Relaxed structures: Nb6InBi

In Nb6InBi, every In atom was replaced by Al, Ga or Sn. Each began in the structure of Nb6InBi, and the atoms and the lattice relaxed within its symmetry.

Nb6InBi (Pm-3), relaxed in PBEsol (our DFT code):
{"group": "Pm-3", "cell": {"a": 5.289}, "sites": [["Bi", "1a", 0, 0, 0], ["In", "1b", 0.5, 0.5, 0.5], ["Nb", "6f", 0, 0.5, 0.2486]]}

Nb6InBi (Pm-3), relaxed in vdW-DF3-opt1 (Quantum ESPRESSO):
{"group": "Pm-3", "cell": {"a": 5.301}, "sites": [["Bi", "1a", 0, 0, 0], ["In", "1b", 0.5, 0.5, 0.5], ["Nb", "6f", 0, 0.5, 0.2493]]}

Nb6AlBi (Pm-3), relaxed in PBEsol (our DFT code):
{"group": "Pm-3", "cell": {"a": 5.235}, "sites": [["Al", "1b", 0.5, 0.5, 0.5], ["Bi", "1a", 0, 0, 0], ["Nb", "6f", 0, 0.5, 0.2598]]}

Nb6AlBi (Pm-3), relaxed in vdW-DF3-opt1 (Quantum ESPRESSO):
{"group": "Pm-3", "cell": {"a": 5.248}, "sites": [["Al", "1b", 0.5, 0.5, 0.5], ["Bi", "1a", 0, 0, 0], ["Nb", "6f", 0, 0.5, 0.2602]]}

Nb6AlBi (Pm-3), relaxed in r2SCAN (our DFT code):
{"group": "Pm-3", "cell": {"a": 5.277}, "sites": [["Al", "1b", 0.5, 0.5, 0.5], ["Bi", "1a", 0, 0, 0], ["Nb", "6f", 0, 0.5, 0.2602]]}

Nb6AlBi (Pm-3), relaxed in HSE06 (our DFT code):
{"group": "Pm-3", "cell": {"a": 5.252}, "sites": [["Al", "1b", 0.5, 0.5, 0.5], ["Bi", "1a", 0, 0, 0], ["Nb", "6f", 0, 0.5, 0.261]]}

Nb6GaBi (Pm-3), relaxed in vdW-DF3-opt1 (Quantum ESPRESSO):
{"group": "Pm-3", "cell": {"a": 5.237}, "sites": [["Bi", "1a", 0, 0, 0], ["Ga", "1b", 0.5, 0.5, 0.5], ["Nb", "6f", 0, 0.5, 0.2588]]}

Nb6GaBi (Pm-3), relaxed in HSE06 (our DFT code):
{"group": "Pm-3", "cell": {"a": 5.247}, "sites": [["Bi", "1a", 0, 0, 0], ["Ga", "1b", 0.5, 0.5, 0.5], ["Nb", "6f", 0, 0.5, 0.2541]]}

Nb6SnBi (Pm-3), relaxed in vdW-DF3-opt1 (Quantum ESPRESSO):
{"group": "Pm-3", "cell": {"a": 5.3}, "sites": [["Bi", "1a", 0, 0, 0], ["Nb", "6f", 0, 0.5, 0.2531], ["Sn", "1b", 0.5, 0.5, 0.5]]}

Nb6SnBi (Pm-3), relaxed in r2SCAN (our DFT code):
{"group": "Pm-3", "cell": {"a": 5.331}, "sites": [["Bi", "1a", 0, 0, 0], ["Nb", "6f", 0, 0.5, 0.2531], ["Sn", "1b", 0.5, 0.5, 0.5]]}

Nb6SnBi (Pm-3), relaxed in HSE06 (our DFT code):
{"group": "Pm-3", "cell": {"a": 5.307}, "sites": [["Bi", "1a", 0, 0, 0], ["Nb", "6f", 0, 0.5, 0.2518], ["Sn", "1b", 0.5, 0.5, 0.5]]}

Nb6AlBi (Pm-3), held on the lattice of Nb6InBi, relaxed in PBEsol (our DFT code):
{"group": "Pm-3", "cell": {"a": 5.289}, "sites": [["Al", "1b", 0.5, 0.5, 0.5], ["Bi", "1a", 0, 0, 0], ["Nb", "6f", 0, 0.5, 0.2601]]}

Nb6AlBi (Pm-3), held on the lattice of Nb6InBi, relaxed in vdW-DF3-opt1 (Quantum ESPRESSO):
{"group": "Pm-3", "cell": {"a": 5.301}, "sites": [["Al", "1b", 0.5, 0.5, 0.5], ["Bi", "1a", 0, 0, 0], ["Nb", "6f", 0, 0.5, 0.2605]]}

Nb6AlBi (Pm-3), held on the lattice of Nb6InBi, relaxed in r2SCAN (our DFT code):
{"group": "Pm-3", "cell": {"a": 5.336}, "sites": [["Al", "1b", 0.5, 0.5, 0.5], ["Bi", "1a", 0, 0, 0], ["Nb", "6f", 0, 0.5, 0.2604]]}

Nb6AlBi (Pm-3), held on the lattice of Nb6InBi, relaxed in HSE06 (our DFT code):
{"group": "Pm-3", "cell": {"a": 5.312}, "sites": [["Al", "1b", 0.5, 0.5, 0.5], ["Bi", "1a", 0, 0, 0], ["Nb", "6f", 0, 0.5, 0.2613]]}
